Relaxed structures: B6N3AsP2

In B6N3AsP2, every B atom was replaced by Al or Ga. Each began in the structure of B6N3AsP2, and the atoms and the lattice relaxed within its symmetry.

Al6N3AsP2 (P31m), relaxed in LDA (VASP):
{"group": "P31m", "cell": {"a": 5.99, "c": 5.786}, "sites": [["Al", "1a", 0, 0, 0.0526], ["Al", "2b", "1/3", "2/3", 0.039], ["Al", "3c", 0, 0.6581, 0.4497], ["As", "1a", 0, 0, 0.6346], ["N", "3c", 0, 0.6635, 0.1238], ["P", "2b", "1/3", "2/3", 0.6322]]}
